Relaxed structures: In4P3As

One point defect at a time was put into In4P3As: P-on-As antisite; In vacancy (site 4 of 4); In interstitial. The perfect cell has 32 atoms. Its lattice was held, and the atoms relaxed.

In4P3As (P3m1), relaxed in r2SCAN+D3(BJ):
{"group": "P3m1", "cell": {"a": 4.184, "c": 13.749}, "sites": [["As", "1b", "1/3", "2/3", 0.3136], ["In", "1b", "1/3", "2/3", 0.5049], ["In", "1b", "1/3", "2/3", 0.9982], ["In", "1c", "2/3", "1/3", 0.2446], ["In", "1c", "2/3", "1/3", 0.7515], ["P", "1b", "1/3", "2/3", 0.8124], ["P", "1c", "2/3", "1/3", 0.0591], ["P", "1c", "2/3", "1/3", 0.5656]]}

A neutral P-on-As antisite in In4P3As (P3m1), 32-atom cell, relaxed in r2SCAN:
{"group": "P3m1", "cell": {"a": 8.407, "c": 13.81}, "sites": [["As", "3d", 0.0003, 0.5001, 0.6865], ["In", "1a", 0, 0, 0.0021], ["In", "1a", 0, 0, 0.5002], ["In", "1c", "2/3", "1/3", 0.2477], ["In", "1c", "2/3", "1/3", 0.7552], ["In", "3d", 0.0006, 0.5003, 0.0011], ["In", "3d", 0.1638, 0.3276, 0.7536], ["In", "3d", 0.1664, 0.3328, 0.2493], ["In", "3d", 0.5002, 0.0003, 0.4951], ["P", "1a", 0, 0, 0.1878], ["P", "1a", 0, 0, 0.6874], ["P", "1c", "2/3", "1/3", 0.4337], ["P", "1c", "2/3", "1/3", 0.9409], ["P", "3d", 0.0008, 0.5004, 0.1874], ["P", "3d", 0.1659, 0.3319, 0.4356], ["P", "3d", 0.1662, 0.3324, 0.9396]]}

A neutral P-on-As antisite in In4P3As (P3m1), 32-atom cell, relaxed in PBEsol:
{"group": "P3m1", "cell": {"a": 8.368, "c": 13.741}, "sites": [["As", "3d", 0.0003, 0.5002, 0.6864], ["In", "1a", 0, 0, 0.0022], ["In", "1a", 0, 0, 0.5002], ["In", "1c", "2/3", "1/3", 0.2474], ["In", "1c", "2/3", "1/3", 0.7554], ["In", "3d", 0.0007, 0.5003, 0.0011], ["In", "3d", 0.1637, 0.3274, 0.7537], ["In", "3d", 0.1664, 0.3328, 0.2493], ["In", "3d", 0.5002, 0.0004, 0.4948], ["P", "1a", 0, 0, 0.1879], ["P", "1a", 0, 0, 0.6874], ["P", "1c", "2/3", "1/3", 0.4335], ["P", "1c", "2/3", "1/3", 0.9411], ["P", "3d", 0.0009, 0.5004, 0.1875], ["P", "3d", 0.1659, 0.3317, 0.4356], ["P", "3d", 0.1662, 0.3323, 0.9398]]}

A neutral P-on-As antisite in In4P3As (P3m1), 32-atom cell, relaxed in r2SCAN+D3(BJ):
{"group": "P3m1", "cell": {"a": 8.368, "c": 13.749}, "sites": [["As", "3d", 0.0003, 0.5001, 0.6864], ["In", "1a", 0, 0, 0.0021], ["In", "1a", 0, 0, 0.5002], ["In", "1c", "2/3", "1/3", 0.2476], ["In", "1c", "2/3", "1/3", 0.7553], ["In", "3d", 0.0007, 0.5003, 0.0011], ["In", "3d", 0.1638, 0.3276, 0.7536], ["In", "3d", 0.1664, 0.3328, 0.2494], ["In", "3d", 0.5002, 0.0004, 0.4951], ["P", "1a", 0, 0, 0.1878], ["P", "1a", 0, 0, 0.6873], ["P", "1c", "2/3", "1/3", 0.4336], ["P", "1c", "2/3", "1/3", 0.9409], ["P", "3d", 0.0008, 0.5004, 0.1874], ["P", "3d", 0.1659, 0.3318, 0.4356], ["P", "3d", 0.1662, 0.3324, 0.9396]]}

A neutral In vacancy (site 4 of 4) in In4P3As (P3m1), 32-atom cell, relaxed in r2SCAN:
{"group": "P3m1", "cell": {"a": 8.407, "c": 13.81}, "sites": [["As", "1a", 0, 0, 0.6591], ["As", "3d", 0.0035, 0.5017, 0.6868], ["In", "1a", 0, 0, 0.0052], ["In", "1c", "2/3", "1/3", 0.2495], ["In", "1c", "2/3", "1/3", 0.7533], ["In", "3d", 0.0001, 0.5001, 0.0017], ["In", "3d", 0.0039, 0.5019, 0.4935], ["In", "3d", 0.1578, 0.3157, 0.7534], ["In", "3d", 0.167, 0.334, 0.2544], ["P", "1a", 0, 0, 0.1905], ["P", "1c", "2/3", "1/3", 0.4359], ["P", "1c", "2/3", "1/3", 0.9399], ["P", "3d", 0.001, 0.5005, 0.1884], ["P", "3d", 0.1615, 0.3231, 0.4389], ["P", "3d", 0.1657, 0.3314, 0.9402]]}

A neutral In vacancy (site 4 of 4) in In4P3As (P3m1), 32-atom cell, relaxed in PBEsol:
{"group": "P3m1", "cell": {"a": 8.368, "c": 13.741}, "sites": [["As", "1a", 0, 0, 0.6528], ["As", "3d", 0.0035, 0.5018, 0.6854], ["In", "1a", 0, 0, 0.0055], ["In", "1c", "2/3", "1/3", 0.2499], ["In", "1c", "2/3", "1/3", 0.753], ["In", "3d", 0.0006, 0.5003, 0.0021], ["In", "3d", 0.0076, 0.5038, 0.4906], ["In", "3d", 0.1569, 0.3138, 0.7521], ["In", "3d", 0.1665, 0.333, 0.2568], ["P", "1a", 0, 0, 0.1911], ["P", "1c", "2/3", "1/3", 0.4366], ["P", "1c", "2/3", "1/3", 0.9404], ["P", "3d", 0.0022, 0.5011, 0.1897], ["P", "3d", 0.1554, 0.3109, 0.4422], ["P", "3d", 0.1654, 0.3309, 0.9397]]}

A neutral In vacancy (site 4 of 4) in In4P3As (P3m1), 32-atom cell, relaxed in r2SCAN+D3(BJ):
{"group": "P3m1", "cell": {"a": 8.368, "c": 13.749}, "sites": [["As", "1a", 0, 0, 0.6584], ["As", "3d", 0.0031, 0.5015, 0.6857], ["In", "1a", 0, 0, 0.005], ["In", "1c", "2/3", "1/3", 0.2497], ["In", "1c", "2/3", "1/3", 0.7532], ["In", "3d", 0.0006, 0.5003, 0.002], ["In", "3d", 0.0064, 0.5032, 0.4914], ["In", "3d", 0.1583, 0.3166, 0.7525], ["In", "3d", 0.1665, 0.3329, 0.2558], ["P", "1a", 0, 0, 0.1904], ["P", "1c", "2/3", "1/3", 0.4363], ["P", "1c", "2/3", "1/3", 0.9403], ["P", "3d", 0.0019, 0.5009, 0.1892], ["P", "3d", 0.1574, 0.3148, 0.4408], ["P", "3d", 0.1656, 0.3312, 0.9398]]}

A neutral In interstitial in In4P3As (P3m1), 32-atom cell, relaxed in r2SCAN (doubtful: the cell, or its vacuum, may be too small for this result):
{"group": "P3m1", "cell": {"a": 8.407, "c": 13.81}, "sites": [["As", "1b", "1/3", "2/3", 0.6831], ["As", "3d", 0.3168, 0.1584, 0.6883], ["In", "1a", 0, 0, 0.2356], ["In", "1a", 0, 0, 0.7769], ["In", "1b", "1/3", "2/3", 0.0013], ["In", "1b", "1/3", "2/3", 0.4907], ["In", "1c", "2/3", "1/3", 0.6011], ["In", "3d", 0.0029, 0.5015, 0.2475], ["In", "3d", 0.0057, 0.5028, 0.757], ["In", "3d", 0.3208, 0.1604, 0.4874], ["In", "3d", 0.3395, 0.1697, 0.0039], ["P", "1a", 0, 0, 0.4214], ["P", "1a", 0, 0, 0.9573], ["P", "1b", "1/3", "2/3", 0.1854], ["P", "3d", 0.0004, 0.5002, 0.9411], ["P", "3d", 0.0025, 0.5012, 0.4327], ["P", "3d", 0.3381, 0.169, 0.188]]}

A neutral In interstitial in In4P3As (P3m1), 32-atom cell, relaxed in PBEsol (doubtful: the cell, or its vacuum, may be too small for this result):
{"group": "P3m1", "cell": {"a": 8.368, "c": 13.741}, "sites": [["As", "1b", "1/3", "2/3", 0.683], ["As", "3d", 0.3145, 0.1573, 0.6878], ["In", "1a", 0, 0, 0.2327], ["In", "1a", 0, 0, 0.7797], ["In", "1b", "1/3", "2/3", 0.0013], ["In", "1b", "1/3", "2/3", 0.4908], ["In", "1c", "2/3", "1/3", 0.6005], ["In", "3d", 0.003, 0.5015, 0.2483], ["In", "3d", 0.0045, 0.5023, 0.7561], ["In", "3d", 0.3187, 0.1593, 0.4876], ["In", "3d", 0.3412, 0.1706, 0.0038], ["P", "1a", 0, 0, 0.4187], ["P", "1a", 0, 0, 0.9602], ["P", "1b", "1/3", "2/3", 0.1859], ["P", "3d", 0.0007, 0.5003, 0.9405], ["P", "3d", 0.0012, 0.5006, 0.4337], ["P", "3d", 0.3393, 0.1696, 0.1881]]}

A neutral In interstitial in In4P3As (P3m1), 32-atom cell, relaxed in r2SCAN+D3(BJ) (doubtful: the cell, or its vacuum, may be too small for this result):
{"group": "P3m1", "cell": {"a": 8.368, "c": 13.749}, "sites": [["As", "1b", "1/3", "2/3", 0.6828], ["As", "3d", 0.3157, 0.1578, 0.6881], ["In", "1a", 0, 0, 0.2347], ["In", "1a", 0, 0, 0.7781], ["In", "1b", "1/3", "2/3", 0.0012], ["In", "1b", "1/3", "2/3", 0.4907], ["In", "1c", "2/3", "1/3", 0.6011], ["In", "3d", 0.0031, 0.5015, 0.2478], ["In", "3d", 0.0054, 0.5027, 0.7567], ["In", "3d", 0.3201, 0.16, 0.4875], ["In", "3d", 0.3402, 0.1701, 0.0039], ["P", "1a", 0, 0, 0.4205], ["P", "1a", 0, 0, 0.9584], ["P", "1b", "1/3", "2/3", 0.1854], ["P", "3d", 0.0004, 0.5002, 0.9407], ["P", "3d", 0.0022, 0.5011, 0.4329], ["P", "3d", 0.3386, 0.1693, 0.1881]]}
